Relaxed structures from a DFT study of Cu on Mo's site in MoS2 (P63/mmc)

They can include metastable forms and reference structures, such as a clean host or a free molecule. Learned potentials proposed many of the starting structures, and made any amorphous part.

A periodic cell (CuMo37S76, charge -2, atomic moments summing to 2.5 μB), relaxed in r2SCAN+rVV10:
114
Lattice="-11.1062 -8.2442 0 1.5866 -13.7404 0 -3.1732 -5.4962 12.4361" pbc="T T T"
S -1.642 -15.599 1.535
S -0.104 -12.871 1.485
S -3.208 -12.832 1.544
S -11.118 -10.071 1.539
S -7.887 -10.117 1.536
S -9.388 -7.414 1.467
S -6.303 -7.348 1.543
S -6.41 -18.318 1.596
S -7.962 -15.57 1.589
S -4.793 -15.586 1.564
S -9.529 -12.816 1.561
S -6.357 -12.831 1.559
S -4.741 -10.085 1.563
S -1.572 -10.053 1.588
S -3.166 -7.323 1.568
S -0.004 -7.326 1.587
S -4.789 -4.584 1.565
S -1.603 -4.57 1.557
S -9.539 -18.405 1.733
Cu -9.495 -20.593 2.91
Mo -6.279 -20.18 3.097
Mo -4.789 -17.41 3.125
Mo -3.199 -14.664 3.109
Mo -0.066 -14.677 3.069
Mo -9.535 -14.626 3.138
Mo -6.361 -14.646 3.125
Mo -11.119 -11.891 3.103
Mo -7.932 -11.912 3.114
Mo -4.772 -11.921 3.116
Mo -1.661 -11.887 3.103
Mo -9.46 -9.202 3.068
Mo -6.328 -9.174 3.11
Mo -3.171 -9.152 3.128
Mo -4.754 -6.416 3.12
Mo -1.59 -6.386 3.123
Mo -3.197 -3.661 3.112
Mo -7.976 -17.359 3.189
Mo -0.031 -9.117 3.186
S -7.933 -21.065 4.576
S 0.029 -12.775 4.552
S -11.118 -10.034 4.621
S -6.375 -18.347 4.676
S -3.191 -18.321 4.673
S -4.779 -15.579 4.674
S -1.61 -15.566 4.664
S -11.129 -15.516 4.702
S -7.941 -15.514 4.702
S -9.539 -12.789 4.677
S -6.354 -12.822 4.679
S -3.193 -12.838 4.673
S -7.921 -10.079 4.668
S -4.756 -10.087 4.673
S -1.607 -10.084 4.691
S -6.326 -7.349 4.675
S -3.17 -7.317 4.679
S -1.598 -4.552 4.668
S -9.538 -18.172 4.79
S -11.106 -22.897 7.771
S -9.519 -20.151 7.77
S -6.347 -20.152 7.769
S -11.106 -17.404 7.769
S -7.932 -17.403 7.768
S -4.758 -17.402 7.773
S -1.585 -17.403 7.775
S -12.693 -14.655 7.774
S -9.519 -14.655 7.772
S -6.343 -14.655 7.774
S -3.17 -14.655 7.775
S -11.106 -11.907 7.773
S -7.932 -11.908 7.773
S -4.757 -11.909 7.774
S -1.583 -11.91 7.771
S -9.52 -9.157 7.769
S -6.346 -9.16 7.771
S -3.172 -9.16 7.771
S -4.759 -6.41 7.772
Mo -9.52 -23.815 9.328
Mo -11.105 -21.069 9.33
Mo -7.933 -21.068 9.328
Mo -12.692 -18.321 9.329
Mo -9.519 -18.319 9.325
Mo -6.346 -18.319 9.329
Mo -3.173 -18.32 9.331
Mo -11.106 -15.574 9.328
Mo -7.932 -15.573 9.328
Mo -4.757 -15.572 9.331
Mo -1.585 -15.572 9.331
Mo -12.692 -12.825 9.332
Mo -9.519 -12.824 9.329
Mo -6.345 -12.824 9.33
Mo -3.171 -12.825 9.331
Mo -7.934 -10.075 9.327
Mo -4.759 -10.077 9.329
Mo -6.347 -7.328 9.327
Mo -3.174 -7.328 9.328
S -11.106 -22.9 10.889
S -7.934 -22.899 10.884
S -12.691 -20.151 10.888
S -9.518 -20.15 10.886
S -6.346 -20.151 10.884
S -11.105 -17.405 10.883
S -7.933 -17.404 10.884
S -4.759 -17.403 10.887
S -1.585 -17.404 10.889
S -12.692 -14.658 10.886
S -9.519 -14.656 10.885
S -6.345 -14.656 10.887
S -3.169 -14.657 10.891
S -11.104 -11.906 10.886
S -7.932 -11.906 10.885
S -4.758 -11.908 10.887
S -6.347 -9.16 10.883
S -3.172 -9.16 10.885
S -4.76 -6.413 10.886

A periodic cell (CuMo37S76, atomic moments summing to 2.5 μB), relaxed in r2SCAN+rVV10:
114
Lattice="-11.1062 -8.2442 0 1.5866 -13.7404 0 -3.1732 -5.4962 12.4361" pbc="T T T"
S -1.629 -15.607 1.534
S -0.098 -12.886 1.483
S -3.205 -12.844 1.545
S -11.109 -10.088 1.528
S -7.89 -10.114 1.535
S -9.405 -7.408 1.476
S -6.308 -7.35 1.548
S -1.598 -4.58 1.549
S -6.403 -18.33 1.599
S -7.945 -15.57 1.59
S -4.784 -15.598 1.557
S -9.52 -12.822 1.553
S -6.345 -12.832 1.556
S -4.73 -10.084 1.555
S -1.543 -10.075 1.595
S -3.163 -7.338 1.562
S 0.003 -7.317 1.586
S -4.785 -4.593 1.558
S -9.527 -18.345 1.695
Cu -9.507 -20.498 2.9
Mo -6.307 -20.196 3.1
Mo -4.781 -17.42 3.125
Mo -3.194 -14.676 3.105
Mo -0.041 -14.69 3.069
Mo -9.523 -14.623 3.134
Mo -6.341 -14.649 3.121
Mo -11.113 -11.901 3.099
Mo -7.928 -11.916 3.11
Mo -4.76 -11.912 3.112
Mo -1.628 -11.939 3.099
Mo -9.478 -9.2 3.069
Mo -6.323 -9.18 3.107
Mo -3.157 -9.167 3.126
Mo -4.751 -6.422 3.115
Mo -1.598 -6.393 3.118
Mo -3.192 -3.675 3.106
Mo -7.967 -17.353 3.197
Mo 0.017 -9.1 3.193
S -7.937 -21.072 4.58
S 0.015 -12.814 4.579
S -11.111 -10.053 4.629
S -6.368 -18.355 4.684
S -3.183 -18.33 4.672
S -4.768 -15.588 4.676
S -1.598 -15.581 4.655
S -11.127 -15.495 4.701
S -7.922 -15.503 4.701
S -9.53 -12.789 4.675
S -6.342 -12.818 4.674
S -3.186 -12.848 4.665
S -7.922 -10.084 4.659
S -4.746 -10.086 4.675
S -1.575 -10.103 4.683
S -6.328 -7.352 4.666
S -3.169 -7.33 4.678
S -1.596 -4.559 4.665
S -9.529 -18.121 4.803
S -11.107 -22.898 7.77
S -9.52 -20.151 7.771
S -6.348 -20.153 7.77
S -11.107 -17.403 7.772
S -7.931 -17.402 7.772
S -4.759 -17.404 7.773
S -1.585 -17.403 7.774
S -12.692 -14.655 7.773
S -9.518 -14.656 7.773
S -6.344 -14.656 7.775
S -3.171 -14.656 7.773
S -11.107 -11.907 7.772
S -7.932 -11.908 7.772
S -4.758 -11.909 7.773
S -1.584 -11.91 7.771
S -9.52 -9.157 7.769
S -6.347 -9.16 7.77
S -3.171 -9.161 7.771
S -4.76 -6.411 7.772
Mo -9.52 -23.814 9.326
Mo -11.105 -21.068 9.328
Mo -7.934 -21.068 9.327
Mo -12.692 -18.321 9.328
Mo -9.519 -18.318 9.326
Mo -6.346 -18.32 9.327
Mo -3.172 -18.32 9.329
Mo -11.105 -15.572 9.328
Mo -7.931 -15.572 9.33
Mo -4.757 -15.571 9.329
Mo -1.585 -15.571 9.329
Mo -12.692 -12.823 9.329
Mo -9.519 -12.823 9.327
Mo -6.345 -12.823 9.329
Mo -3.171 -12.825 9.329
Mo -7.934 -10.075 9.326
Mo -4.759 -10.076 9.326
Mo -6.347 -7.328 9.326
Mo -3.173 -7.328 9.326
S -11.106 -22.9 10.886
S -7.935 -22.9 10.882
S -12.691 -20.153 10.885
S -9.519 -20.151 10.884
S -6.346 -20.153 10.882
S -11.106 -17.404 10.883
S -7.932 -17.404 10.884
S -4.76 -17.404 10.883
S -1.586 -17.403 10.885
S -12.692 -14.658 10.882
S -9.519 -14.655 10.883
S -6.343 -14.656 10.885
S -3.17 -14.656 10.887
S -11.104 -11.906 10.882
S -7.933 -11.906 10.883
S -4.758 -11.908 10.884
S -6.347 -9.161 10.881
S -3.173 -9.16 10.882
S -4.761 -6.414 10.881

A periodic cell (CuMo37S76, charge -4, atomic moments summing to 0.7 μB), relaxed in r2SCAN+rVV10:
114
Lattice="-11.1062 -8.2442 0 1.5866 -13.7404 0 -3.1732 -5.4962 12.4361" pbc="T T T"
S -7.929 -15.527 1.545
S -7.882 -10.088 1.538
S -6.293 -7.348 1.544
S 0.013 -7.274 1.54
S -7.882 -21.102 1.569
S -9.522 -18.264 1.576
S -6.345 -18.323 1.57
S -4.773 -15.583 1.557
S -1.614 -15.586 1.553
S -9.511 -12.788 1.561
S -6.336 -12.823 1.553
S -3.19 -12.848 1.552
S -0.035 -12.848 1.585
S -4.721 -10.088 1.559
S -1.547 -10.097 1.579
S -11.108 -10.037 1.577
S -3.136 -7.331 1.56
S -4.76 -4.592 1.556
S -1.582 -4.552 1.559
Mo -6.251 -20.172 3.11
Cu -9.041 -19.876 3.105
Mo -4.76 -17.413 3.113
Mo -7.901 -17.318 3.112
Mo -3.196 -14.674 3.115
Mo -0.049 -14.683 3.117
Mo -9.511 -14.618 3.114
Mo -6.352 -14.642 3.115
Mo -11.104 -11.877 3.114
Mo -7.901 -11.895 3.114
Mo -4.756 -11.926 3.115
Mo -1.63 -11.943 3.118
Mo -9.447 -9.221 3.111
Mo -6.306 -9.173 3.112
Mo -3.138 -9.168 3.114
Mo -0.014 -9.063 3.114
Mo -4.73 -6.43 3.112
Mo -1.56 -6.38 3.114
Mo -3.191 -3.666 3.113
S -7.892 -21.095 4.642
S -9.524 -18.269 4.648
S -6.345 -18.326 4.654
S -3.174 -18.334 4.668
S -4.774 -15.585 4.671
S -1.616 -15.59 4.677
S -11.094 -15.518 4.688
S -7.929 -15.529 4.684
S -0.045 -12.855 4.659
S -9.511 -12.788 4.667
S -6.337 -12.822 4.676
S -3.193 -12.848 4.68
S -7.883 -10.085 4.687
S -4.722 -10.086 4.668
S -1.548 -10.095 4.652
S -11.105 -10.038 4.652
S -6.296 -7.347 4.678
S -3.138 -7.33 4.667
S -1.583 -4.553 4.668
S -11.11 -22.902 7.769
S -9.523 -20.155 7.767
S -6.346 -20.153 7.772
S -11.107 -17.405 7.77
S -7.933 -17.407 7.771
S -4.759 -17.407 7.777
S -1.589 -17.407 7.779
S -12.697 -14.656 7.779
S -9.523 -14.657 7.775
S -6.346 -14.659 7.777
S -3.174 -14.66 7.776
S -11.111 -11.91 7.776
S -7.937 -11.91 7.776
S -4.761 -11.909 7.776
S -1.587 -11.913 7.767
S -9.522 -9.161 7.77
S -6.348 -9.159 7.775
S -3.176 -9.159 7.774
S -4.761 -6.412 7.78
Mo -9.523 -23.817 9.331
Mo -11.109 -21.072 9.326
Mo -7.934 -21.069 9.326
Mo -12.695 -18.323 9.329
Mo -9.521 -18.322 9.326
Mo -6.346 -18.322 9.333
Mo -3.175 -18.322 9.338
Mo -11.109 -15.574 9.332
Mo -7.935 -15.575 9.33
Mo -4.76 -15.576 9.334
Mo -1.587 -15.573 9.333
Mo -12.694 -12.825 9.337
Mo -9.524 -12.826 9.333
Mo -6.349 -12.826 9.332
Mo -3.173 -12.826 9.33
Mo -7.936 -10.075 9.33
Mo -4.762 -10.077 9.332
Mo -6.348 -7.327 9.334
Mo -3.176 -7.329 9.334
S -11.108 -22.9 10.889
S -7.936 -22.899 10.885
S -12.693 -20.155 10.885
S -9.522 -20.155 10.882
S -6.35 -20.154 10.889
S -11.108 -17.409 10.883
S -7.936 -17.407 10.885
S -4.761 -17.408 10.896
S -1.589 -17.405 10.895
S -12.694 -14.658 10.893
S -9.522 -14.659 10.888
S -6.349 -14.658 10.889
S -3.172 -14.657 10.891
S -11.109 -11.908 10.892
S -7.935 -11.908 10.887
S -4.76 -11.91 10.886
S -6.349 -9.162 10.888
S -3.174 -9.164 10.889
S -4.763 -6.411 10.897

A periodic cell (CuMo17S36, charge -3, atomic moments summing to 1.6 μB), relaxed in r2SCAN+rVV10:
54
Lattice="9.5196 0 0 4.7598 8.2442 0 0 0 12.4361" pbc="T T T"
S 4.76 0.91 1.525
S 7.96 6.432 1.531
S 11.097 6.422 1.52
S 1.614 0.89 1.57
S 7.909 0.896 1.565
S 3.166 3.662 1.563
S 6.367 3.67 1.56
S 9.517 3.72 1.566
S 4.774 6.423 1.564
Mo 3.219 1.82 3.103
Mo 6.287 1.826 3.103
Cu 9.342 1.78 3.123
Mo 4.766 4.581 3.104
Mo 7.94 4.647 3.099
Mo 11.118 4.636 3.106
Mo 6.402 7.293 3.103
Mo 9.526 7.331 3.103
Mo 12.655 7.269 3.104
S 1.613 0.891 4.631
S 7.907 0.892 4.642
S 3.167 3.662 4.646
S 6.37 3.67 4.642
S 9.52 3.717 4.643
S 4.774 6.423 4.646
S 4.761 0.908 4.682
S 7.96 6.43 4.674
S 11.098 6.423 4.686
S 3.175 1.831 7.762
S 6.351 1.83 7.765
S 9.524 1.835 7.767
S 4.763 4.583 7.767
S 7.938 4.581 7.764
S 11.107 4.58 7.763
S 6.348 7.33 7.764
S 9.523 7.332 7.766
S 12.695 7.332 7.764
Mo 1.597 0.917 9.324
Mo 4.765 0.923 9.326
Mo 7.94 0.92 9.325
Mo 3.178 3.666 9.325
Mo 6.354 3.666 9.325
Mo 9.527 3.674 9.326
Mo 4.766 6.419 9.326
Mo 7.937 6.416 9.325
Mo 11.115 6.414 9.324
S 3.173 1.83 10.889
S 6.352 1.829 10.888
S 9.525 1.833 10.882
S 4.764 4.58 10.884
S 7.935 4.58 10.885
S 11.109 4.58 10.887
S 6.351 7.332 10.887
S 9.524 7.328 10.885
S 12.694 7.332 10.886

A periodic cell (CuMo17S36, charge -1, atomic moments summing to 1.6 μB), relaxed in r2SCAN+rVV10:
54
Lattice="9.5196 0 0 4.7598 8.2442 0 0 0 12.4361" pbc="T T T"
S 1.66 0.836 1.531
S 4.773 0.913 1.544
S 4.758 6.399 1.547
S 7.954 6.423 1.522
S 11.102 6.435 1.536
S 7.969 0.924 1.595
S 3.133 3.645 1.564
S 6.357 3.661 1.561
S 9.501 3.771 1.552
Mo 3.181 1.787 3.097
Mo 6.32 1.834 3.107
Cu 9.496 1.852 3.131
Mo 4.747 4.566 3.102
Mo 11.071 4.628 3.103
Mo 7.913 4.651 3.113
Mo 6.381 7.261 3.092
Mo 9.522 7.334 3.102
Mo 12.683 7.282 3.102
S 1.639 0.851 4.644
S 7.956 0.917 4.625
S 3.134 3.642 4.637
S 4.762 6.404 4.649
S 4.766 0.912 4.66
S 6.349 3.664 4.655
S 9.495 3.799 4.684
S 7.947 6.437 4.682
S 11.102 6.433 4.669
S 3.172 1.831 7.769
S 6.347 1.831 7.77
S 9.521 1.832 7.77
S 4.758 4.579 7.772
S 7.932 4.58 7.769
S 11.105 4.58 7.768
S 6.346 7.328 7.771
S 9.52 7.33 7.771
S 12.693 7.329 7.77
Mo 1.592 0.919 9.326
Mo 4.764 0.92 9.326
Mo 7.938 0.92 9.325
Mo 3.175 3.666 9.325
Mo 6.351 3.667 9.325
Mo 9.524 3.669 9.324
Mo 4.764 6.416 9.325
Mo 7.936 6.415 9.325
Mo 11.111 6.415 9.325
S 3.172 1.83 10.883
S 6.348 1.83 10.881
S 9.52 1.833 10.879
S 4.758 4.578 10.879
S 7.933 4.579 10.879
S 11.105 4.579 10.881
S 6.346 7.328 10.881
S 9.522 7.327 10.88
S 12.693 7.328 10.88

A periodic cell (CuMo37S76, charge +1, atomic moments summing to 1.6 μB), relaxed in r2SCAN+rVV10:
114
Lattice="-11.1062 -8.2442 0 1.5866 -13.7404 0 -3.1732 -5.4962 12.4361" pbc="T T T"
S -6.38 -18.349 1.536
S -9.552 -18.207 1.473
S -4.781 -15.587 1.541
S -7.945 -15.535 1.532
S -9.546 -12.81 1.543
S -6.359 -12.831 1.546
S -4.765 -10.088 1.546
S -1.607 -10.088 1.547
S -6.33 -7.35 1.549
S -3.186 -7.328 1.546
S -0.035 -7.286 1.535
S -4.781 -4.585 1.548
S -7.885 -21.112 1.566
S -1.616 -15.58 1.557
S -3.191 -12.837 1.554
S 0.02 -12.807 1.632
S -11.121 -10.054 1.584
S -7.926 -10.102 1.551
S -1.606 -4.569 1.552
Mo -6.322 -20.188 3.097
Mo -7.996 -17.382 3.054
Mo -4.795 -17.417 3.096
Mo -6.355 -14.66 3.1
Mo -3.202 -14.671 3.112
Mo -0.066 -14.666 3.131
Mo -9.54 -14.64 3.094
Mo -11.125 -11.903 3.115
Mo -7.947 -11.928 3.106
Mo -4.779 -11.915 3.108
Mo -1.644 -11.904 3.131
Mo -9.47 -9.195 3.135
Mo -6.343 -9.181 3.109
Mo -3.184 -9.161 3.103
Mo -0.019 -9.126 3.065
Mo -4.767 -6.415 3.107
Mo -1.612 -6.399 3.105
Mo -3.195 -3.67 3.112
Cu -9.497 -20.526 3.218
S -9.542 -18.333 4.593
S -6.403 -18.342 4.629
S -11.125 -15.563 4.649
S -7.956 -15.574 4.639
S -7.863 -21.15 4.699
S -3.205 -18.325 4.662
S -4.792 -15.595 4.664
S -1.635 -15.597 4.68
S -0.093 -12.865 4.723
S -9.539 -12.828 4.667
S -6.362 -12.84 4.663
S -3.215 -12.841 4.676
S -11.123 -10.075 4.672
S -7.905 -10.124 4.675
S -4.76 -10.087 4.668
S -1.593 -10.066 4.653
S -6.335 -7.345 4.664
S -3.185 -7.33 4.664
S -1.607 -4.578 4.67
S -11.104 -22.901 7.772
S -9.516 -20.151 7.771
S -6.343 -20.152 7.773
S -11.102 -17.404 7.77
S -7.931 -17.404 7.77
S -4.758 -17.405 7.771
S -1.583 -17.402 7.771
S -12.69 -14.656 7.772
S -9.516 -14.656 7.772
S -6.344 -14.656 7.771
S -3.17 -14.655 7.771
S -11.104 -11.907 7.773
S -7.931 -11.907 7.773
S -4.757 -11.907 7.772
S -1.584 -11.906 7.772
S -9.516 -9.161 7.773
S -6.344 -9.159 7.774
S -3.169 -9.159 7.772
S -4.757 -6.412 7.772
Mo -9.518 -23.817 9.328
Mo -11.103 -21.068 9.326
Mo -7.931 -21.068 9.328
Mo -12.69 -18.319 9.327
Mo -9.516 -18.32 9.326
Mo -6.344 -18.32 9.327
Mo -3.17 -18.32 9.325
Mo -11.104 -15.573 9.326
Mo -7.931 -15.573 9.327
Mo -4.757 -15.573 9.325
Mo -1.585 -15.571 9.328
Mo -12.691 -12.824 9.327
Mo -9.517 -12.825 9.327
Mo -6.344 -12.824 9.327
Mo -3.171 -12.824 9.326
Mo -7.93 -10.076 9.329
Mo -4.758 -10.076 9.327
Mo -6.343 -7.327 9.328
Mo -3.172 -7.327 9.327
S -11.104 -22.898 10.882
S -7.932 -22.9 10.883
S -12.69 -20.152 10.881
S -9.517 -20.151 10.881
S -6.343 -20.151 10.882
S -11.103 -17.403 10.881
S -7.929 -17.404 10.883
S -4.755 -17.404 10.882
S -1.584 -17.403 10.881
S -12.69 -14.655 10.882
S -9.517 -14.656 10.881
S -6.343 -14.656 10.881
S -3.172 -14.654 10.881
S -11.104 -11.909 10.884
S -7.93 -11.908 10.883
S -4.757 -11.907 10.881
S -6.343 -9.158 10.883
S -3.171 -9.158 10.882
S -4.757 -6.409 10.885

A periodic cell (CuMo17S36, charge +1, atomic moments summing to 1.6 μB), relaxed in r2SCAN+rVV10:
54
Lattice="9.5196 0 0 4.7598 8.2442 0 0 0 12.4361" pbc="T T T"
S 7.746 0.797 1.384
S 4.665 0.89 1.538
S 6.305 3.656 1.53
S 11.011 6.345 1.53
S 4.733 6.385 1.517
S 7.896 6.406 1.515
S 3.078 3.619 1.592
S 9.429 3.639 1.646
S 1.501 0.881 1.654
Mo 6.288 1.799 3.026
Mo 12.623 7.303 2.99
Mo 4.703 4.556 3.092
Mo 7.844 4.641 3.118
Mo 6.342 7.233 3.115
Mo 9.468 7.312 3.103
Mo 3.145 1.776 3.152
Mo 11.031 4.6 3.156
Cu 9.807 2.015 3.344
S 8.022 0.978 4.452
S 4.786 0.899 4.648
S 6.309 3.623 4.63
S 4.687 6.417 4.62
S 11.104 6.471 4.641
S 1.667 0.815 4.749
S 3.131 3.654 4.679
S 7.907 6.412 4.716
S 9.473 3.816 4.754
S 3.181 1.823 7.793
S 6.352 1.821 7.79
S 9.524 1.823 7.789
S 4.763 4.573 7.793
S 7.936 4.572 7.795
S 11.111 4.574 7.791
S 6.349 7.318 7.796
S 9.525 7.322 7.794
S 12.698 7.322 7.791
Mo 1.595 0.913 9.344
Mo 4.769 0.913 9.347
Mo 7.941 0.912 9.345
Mo 3.18 3.66 9.345
Mo 6.355 3.659 9.345
Mo 9.528 3.66 9.342
Mo 4.767 6.409 9.348
Mo 7.941 6.408 9.348
Mo 11.115 6.409 9.346
S 3.175 1.824 10.899
S 6.353 1.824 10.896
S 9.525 1.826 10.895
S 4.761 4.571 10.896
S 7.939 4.571 10.896
S 11.108 4.572 10.897
S 6.351 7.323 10.898
S 9.525 7.32 10.898
S 12.695 7.323 10.897

A periodic cell (CuMo37S76, charge -2, atomic moments summing to 2.5 μB), relaxed in r2SCAN+rVV10:
114
Lattice="-11.1062 -8.2442 0 1.5866 -13.7404 0 -3.1732 -5.4962 12.4361" pbc="T T T"
S -9.537 -18.254 1.54
S -1.622 -15.579 1.546
S -7.948 -15.533 1.546
S -9.536 -12.8 1.55
S -6.354 -12.825 1.548
S -3.196 -12.835 1.545
S -7.906 -10.096 1.545
S -6.315 -7.349 1.544
S -0.016 -7.294 1.545
S -7.875 -21.105 1.568
S -6.391 -18.336 1.566
S -4.785 -15.581 1.552
S -0.018 -12.811 1.591
S -4.75 -10.087 1.553
S -1.596 -10.069 1.551
S -11.118 -10.049 1.574
S -3.168 -7.319 1.551
S -4.783 -4.581 1.554
S -1.6 -4.56 1.553
Cu -9.487 -20.593 3.146
Mo -6.278 -20.183 3.112
Mo -7.981 -17.356 3.094
Mo -4.789 -17.409 3.106
Mo -3.198 -14.664 3.109
Mo -0.067 -14.675 3.116
Mo -9.534 -14.627 3.104
Mo -6.359 -14.644 3.107
Mo -11.12 -11.892 3.111
Mo -7.931 -11.913 3.109
Mo -4.77 -11.922 3.108
Mo -1.657 -11.882 3.11
Mo -9.458 -9.204 3.118
Mo -6.327 -9.175 3.11
Mo -3.172 -9.152 3.106
Mo -0.036 -9.12 3.094
Mo -4.752 -6.416 3.108
Mo -1.59 -6.386 3.107
Mo -3.196 -3.661 3.109
S -9.536 -18.304 4.616
S -6.398 -18.33 4.642
S -7.851 -21.122 4.685
S -3.198 -18.322 4.661
S -11.118 -15.551 4.66
S -4.787 -15.583 4.663
S -1.628 -15.585 4.676
S -7.952 -15.545 4.659
S -9.534 -12.806 4.666
S -6.355 -12.827 4.668
S -3.198 -12.834 4.674
S -0.044 -12.829 4.66
S -11.118 -10.056 4.656
S -7.899 -10.103 4.677
S -4.747 -10.088 4.663
S -1.589 -10.064 4.655
S -6.31 -7.349 4.676
S -3.167 -7.32 4.663
S -1.601 -4.564 4.665
S -11.106 -22.899 7.769
S -9.518 -20.152 7.767
S -6.345 -20.151 7.769
S -11.104 -17.404 7.764
S -7.933 -17.404 7.764
S -4.758 -17.403 7.771
S -1.585 -17.403 7.773
S -12.692 -14.655 7.771
S -9.519 -14.655 7.768
S -6.344 -14.656 7.77
S -3.171 -14.655 7.771
S -11.106 -11.907 7.772
S -7.933 -11.908 7.772
S -4.758 -11.908 7.771
S -1.585 -11.908 7.769
S -9.519 -9.16 7.769
S -6.345 -9.159 7.771
S -3.172 -9.159 7.77
S -4.758 -6.41 7.772
Mo -9.52 -23.816 9.328
Mo -11.105 -21.069 9.326
Mo -7.932 -21.069 9.325
Mo -12.691 -18.321 9.325
Mo -9.519 -18.32 9.323
Mo -6.346 -18.32 9.326
Mo -3.172 -18.32 9.329
Mo -11.106 -15.573 9.325
Mo -7.932 -15.574 9.324
Mo -4.758 -15.572 9.327
Mo -1.585 -15.571 9.33
Mo -12.692 -12.824 9.329
Mo -9.52 -12.824 9.328
Mo -6.345 -12.825 9.327
Mo -3.172 -12.825 9.328
Mo -7.933 -10.076 9.328
Mo -4.759 -10.076 9.327
Mo -6.345 -7.327 9.328
Mo -3.173 -7.328 9.328
S -11.106 -22.899 10.887
S -7.933 -22.899 10.884
S -12.691 -20.152 10.884
S -9.518 -20.151 10.881
S -6.346 -20.151 10.883
S -11.105 -17.405 10.88
S -7.933 -17.404 10.881
S -4.758 -17.404 10.886
S -1.585 -17.403 10.887
S -12.691 -14.656 10.885
S -9.518 -14.657 10.882
S -6.345 -14.656 10.883
S -3.171 -14.656 10.888
S -11.106 -11.908 10.886
S -7.932 -11.908 10.884
S -4.758 -11.908 10.884
S -6.345 -9.159 10.884
S -3.171 -9.159 10.883
S -4.759 -6.41 10.887

A periodic cell (CuMo37S76, atomic moments summing to 2.5 μB), relaxed in r2SCAN+rVV10:
114
Lattice="-11.1062 -8.2442 0 1.5866 -13.7404 0 -3.1732 -5.4962 12.4361" pbc="T T T"
S -1.624 -15.647 1.543
S -3.198 -12.893 1.549
S -0.058 -12.913 1.524
S -7.901 -10.162 1.543
S -11.114 -10.132 1.546
S -9.445 -7.449 1.519
S -6.403 -18.392 1.583
S -9.538 -18.326 1.613
S -7.943 -15.601 1.573
S -4.782 -15.646 1.554
S -9.526 -12.866 1.55
S -6.349 -12.881 1.556
S -4.742 -10.136 1.553
S -1.564 -10.131 1.578
S -6.323 -7.4 1.552
S -3.174 -7.385 1.555
S -0.014 -7.346 1.566
S -4.786 -4.64 1.556
S -1.603 -4.624 1.55
Cu -9.51 -20.478 3.012
Mo -6.321 -20.252 3.109
Mo -4.79 -17.472 3.117
Mo -9.531 -14.675 3.122
Mo -6.343 -14.703 3.116
Mo -3.194 -14.724 3.108
Mo -0.039 -14.739 3.091
Mo -11.116 -11.955 3.104
Mo -7.931 -11.968 3.111
Mo -4.764 -11.964 3.111
Mo -1.628 -11.981 3.106
Mo -9.48 -9.257 3.092
Mo -6.33 -9.229 3.109
Mo -3.167 -9.214 3.117
Mo 0.002 -9.147 3.148
Mo -4.759 -6.468 3.112
Mo -1.605 -6.442 3.113
Mo -3.194 -3.721 3.108
Mo -7.982 -17.408 3.15
S -7.907 -21.153 4.632
S -0.004 -12.876 4.62
S -11.115 -10.118 4.645
S -6.387 -18.401 4.667
S -3.192 -18.38 4.669
S -9.54 -18.222 4.733
S -11.131 -15.562 4.683
S -7.933 -15.571 4.681
S -4.775 -15.643 4.673
S -1.609 -15.634 4.663
S -9.531 -12.853 4.675
S -6.347 -12.876 4.671
S -3.189 -12.896 4.667
S -7.915 -10.147 4.668
S -4.749 -10.137 4.672
S -1.578 -10.143 4.668
S -6.329 -7.401 4.667
S -3.176 -7.381 4.673
S -1.602 -4.616 4.666
S -11.106 -22.898 7.772
S -9.519 -20.15 7.772
S -6.346 -20.153 7.771
S -11.106 -17.402 7.771
S -7.932 -17.402 7.771
S -4.759 -17.404 7.773
S -1.585 -17.403 7.774
S -12.693 -14.655 7.773
S -9.518 -14.656 7.773
S -6.344 -14.655 7.774
S -3.171 -14.655 7.773
S -11.106 -11.907 7.773
S -7.932 -11.907 7.773
S -4.758 -11.908 7.773
S -1.585 -11.908 7.772
S -9.519 -9.158 7.771
S -6.346 -9.159 7.772
S -3.172 -9.16 7.772
S -4.759 -6.411 7.772
Mo -9.52 -23.816 9.328
Mo -11.105 -21.068 9.328
Mo -7.933 -21.068 9.328
Mo -12.692 -18.321 9.328
Mo -9.519 -18.319 9.326
Mo -6.346 -18.32 9.327
Mo -3.173 -18.32 9.329
Mo -11.106 -15.573 9.328
Mo -7.931 -15.572 9.329
Mo -4.758 -15.572 9.328
Mo -1.586 -15.571 9.329
Mo -12.693 -12.824 9.329
Mo -9.519 -12.824 9.328
Mo -6.346 -12.824 9.329
Mo -3.172 -12.825 9.329
Mo -7.934 -10.076 9.328
Mo -4.76 -10.077 9.327
Mo -6.346 -7.328 9.327
Mo -3.174 -7.329 9.327
S -11.106 -22.898 10.886
S -7.934 -22.9 10.883
S -12.691 -20.152 10.884
S -9.519 -20.15 10.883
S -6.346 -20.151 10.883
S -11.105 -17.404 10.882
S -7.932 -17.404 10.883
S -4.759 -17.403 10.884
S -1.585 -17.403 10.885
S -12.692 -14.657 10.883
S -9.519 -14.655 10.883
S -6.344 -14.655 10.885
S -3.171 -14.655 10.887
S -11.105 -11.907 10.884
S -7.933 -11.906 10.884
S -4.759 -11.907 10.884
S -6.346 -9.159 10.883
S -3.173 -9.159 10.883
S -4.76 -6.412 10.884
